Relaxed structures: MoPt

A uniaxial stress strained MoPt along [001]. Positive strain is tensile. The atoms and the rest of the lattice relaxed, so that the only stress is the imposed one.

MoPt (Pmma), relaxed in OFR2 (VASP):
{"group": "Pmma", "cell": {"a": 4.461, "b": 2.722, "c": 4.93}, "sites": [["Mo", "2e", 0.25, 0, 0.8373], ["Pt", "2f", 0.25, 0.5, 0.3365]]}

MoPt (Pmma), relaxed in LAK (VASP):
{"group": "Pmma", "cell": {"a": 4.524, "b": 2.757, "c": 5.017}, "sites": [["Mo", "2e", 0.25, 0, 0.8391], ["Pt", "2f", 0.25, 0.5, 0.337]]}

MoPt (Pmma), -1% uniaxial strain along [001], relaxed in r2SCAN (our DFT code):
{"group": "Pmma", "cell": {"a": 4.487, "b": 2.736, "c": 4.905}, "sites": [["Mo", "2e", 0.25, 0, 0.8373], ["Pt", "2f", 0.25, 0.5, 0.3366]]}

MoPt (Pmma), -1% uniaxial strain along [001], relaxed in PBEsol (our DFT code):
{"group": "Pmma", "cell": {"a": 4.465, "b": 2.726, "c": 4.866}, "sites": [["Mo", "2e", 0.25, 0, 0.8358], ["Pt", "2f", 0.25, 0.5, 0.3355]]}

MoPt (Pmma), -1% uniaxial strain along [001], relaxed in OFR2 (VASP):
{"group": "Pmma", "cell": {"a": 4.472, "b": 2.729, "c": 4.881}, "sites": [["Mo", "2e", 0.25, 0, 0.8366], ["Pt", "2f", 0.25, 0.5, 0.3361]]}

MoPt (Pmma), -1% uniaxial strain along [001], relaxed in LAK (VASP):
{"group": "Pmma", "cell": {"a": 4.536, "b": 2.764, "c": 4.967}, "sites": [["Mo", "2e", 0.25, 0, 0.8384], ["Pt", "2f", 0.25, 0.5, 0.3369]]}

MoPt (Pmma), -1% uniaxial strain along [001], relaxed in HSE06 (our DFT code):
{"group": "Pmma", "cell": {"a": 4.455, "b": 2.718, "c": 4.895}, "sites": [["Mo", "2e", 0.25, 0, 0.8383], ["Pt", "2f", 0.25, 0.5, 0.338]]}

MoPt (Pmma), -0.5% uniaxial strain along [001], relaxed in r2SCAN (our DFT code):
{"group": "Pmma", "cell": {"a": 4.481, "b": 2.732, "c": 4.93}, "sites": [["Mo", "2e", 0.25, 0, 0.8376], ["Pt", "2f", 0.25, 0.5, 0.3368]]}

MoPt (Pmma), -0.5% uniaxial strain along [001], relaxed in PBEsol (our DFT code):
{"group": "Pmma", "cell": {"a": 4.46, "b": 2.722, "c": 4.89}, "sites": [["Mo", "2e", 0.25, 0, 0.8362], ["Pt", "2f", 0.25, 0.5, 0.3357]]}

MoPt (Pmma), -0.5% uniaxial strain along [001], relaxed in OFR2 (VASP):
{"group": "Pmma", "cell": {"a": 4.467, "b": 2.726, "c": 4.905}, "sites": [["Mo", "2e", 0.25, 0, 0.8369], ["Pt", "2f", 0.25, 0.5, 0.3363]]}

MoPt (Pmma), -0.5% uniaxial strain along [001], relaxed in LAK (VASP):
{"group": "Pmma", "cell": {"a": 4.53, "b": 2.76, "c": 4.992}, "sites": [["Mo", "2e", 0.25, 0, 0.8388], ["Pt", "2f", 0.25, 0.5, 0.337]]}

MoPt (Pmma), -0.5% uniaxial strain along [001], relaxed in HSE06 (our DFT code):
{"group": "Pmma", "cell": {"a": 4.449, "b": 2.715, "c": 4.919}, "sites": [["Mo", "2e", 0.25, 0, 0.8386], ["Pt", "2f", 0.25, 0.5, 0.338]]}

MoPt (Pmma), +0.5% uniaxial strain along [001], relaxed in r2SCAN (our DFT code):
{"group": "Pmma", "cell": {"a": 4.47, "b": 2.725, "c": 4.979}, "sites": [["Mo", "2e", 0.25, 0, 0.8383], ["Pt", "2f", 0.25, 0.5, 0.3371]]}

MoPt (Pmma), +0.5% uniaxial strain along [001], relaxed in PBEsol (our DFT code):
{"group": "Pmma", "cell": {"a": 4.449, "b": 2.715, "c": 4.939}, "sites": [["Mo", "2e", 0.25, 0, 0.8368], ["Pt", "2f", 0.25, 0.5, 0.3362]]}

MoPt (Pmma), +0.5% uniaxial strain along [001], relaxed in OFR2 (VASP):
{"group": "Pmma", "cell": {"a": 4.456, "b": 2.719, "c": 4.955}, "sites": [["Mo", "2e", 0.25, 0, 0.8376], ["Pt", "2f", 0.25, 0.5, 0.3367]]}

MoPt (Pmma), +0.5% uniaxial strain along [001], relaxed in LAK (VASP):
{"group": "Pmma", "cell": {"a": 4.519, "b": 2.754, "c": 5.042}, "sites": [["Mo", "2e", 0.25, 0, 0.8393], ["Pt", "2f", 0.25, 0.5, 0.337]]}

MoPt (Pmma), +0.5% uniaxial strain along [001], relaxed in HSE06 (our DFT code):
{"group": "Pmma", "cell": {"a": 4.438, "b": 2.709, "c": 4.969}, "sites": [["Mo", "2e", 0.25, 0, 0.8391], ["Pt", "2f", 0.25, 0.5, 0.3381]]}

MoPt (Pmma), +1% uniaxial strain along [001], relaxed in r2SCAN (our DFT code):
{"group": "Pmma", "cell": {"a": 4.465, "b": 2.722, "c": 5.004}, "sites": [["Mo", "2e", 0.25, 0, 0.8386], ["Pt", "2f", 0.25, 0.5, 0.3372]]}

MoPt (Pmma), +1% uniaxial strain along [001], relaxed in PBEsol (our DFT code):
{"group": "Pmma", "cell": {"a": 4.443, "b": 2.712, "c": 4.964}, "sites": [["Mo", "2e", 0.25, 0, 0.8372], ["Pt", "2f", 0.25, 0.5, 0.3364]]}

MoPt (Pmma), +1% uniaxial strain along [001], relaxed in AM05 (VASP):
{"group": "Pmma", "cell": {"a": 4.433, "b": 2.704, "c": 4.95}, "sites": [["Mo", "2e", 0.25, 0, 0.837], ["Pt", "2f", 0.25, 0.5, 0.3365]]}

MoPt (Pmma), +1% uniaxial strain along [001], relaxed in OFR2 (VASP):
{"group": "Pmma", "cell": {"a": 4.45, "b": 2.716, "c": 4.979}, "sites": [["Mo", "2e", 0.25, 0, 0.8379], ["Pt", "2f", 0.25, 0.5, 0.3369]]}

MoPt (Pmma), +1% uniaxial strain along [001], relaxed in LAK (VASP):
{"group": "Pmma", "cell": {"a": 4.513, "b": 2.752, "c": 5.067}, "sites": [["Mo", "2e", 0.25, 0, 0.8395], ["Pt", "2f", 0.25, 0.5, 0.3369]]}

MoPt (Pmma), +1% uniaxial strain along [001], relaxed in HSE06 (our DFT code):
{"group": "Pmma", "cell": {"a": 4.433, "b": 2.707, "c": 4.994}, "sites": [["Mo", "2e", 0.25, 0, 0.8393], ["Pt", "2f", 0.25, 0.5, 0.338]]}

MoPt (Pmma), +1% uniaxial strain along [001], other dimensions held, relaxed in r2SCAN (our DFT code):
{"group": "Pmma", "cell": {"a": 4.476, "b": 2.729, "c": 5.004}, "sites": [["Mo", "2e", 0.25, 0, 0.8385], ["Pt", "2f", 0.25, 0.5, 0.3371]]}

MoPt (Pmma), +1% uniaxial strain along [001], other dimensions held, relaxed in PBEsol (our DFT code):
{"group": "Pmma", "cell": {"a": 4.454, "b": 2.718, "c": 4.964}, "sites": [["Mo", "2e", 0.25, 0, 0.837], ["Pt", "2f", 0.25, 0.5, 0.3362]]}

MoPt (Pmma), +1% uniaxial strain along [001], other dimensions held, relaxed in OFR2 (VASP):
{"group": "Pmma", "cell": {"a": 4.461, "b": 2.722, "c": 4.979}, "sites": [["Mo", "2e", 0.25, 0, 0.8378], ["Pt", "2f", 0.25, 0.5, 0.3367]]}

MoPt (Pmma), +1% uniaxial strain along [001], other dimensions held, relaxed in LAK (VASP):
{"group": "Pmma", "cell": {"a": 4.525, "b": 2.757, "c": 5.067}, "sites": [["Mo", "2e", 0.25, 0, 0.8394], ["Pt", "2f", 0.25, 0.5, 0.3369]]}

MoPt (Pmma), +1% uniaxial strain along [001], other dimensions held, relaxed in HSE06 (our DFT code):
{"group": "Pmma", "cell": {"a": 4.444, "b": 2.712, "c": 4.994}, "sites": [["Mo", "2e", 0.25, 0, 0.8393], ["Pt", "2f", 0.25, 0.5, 0.338]]}
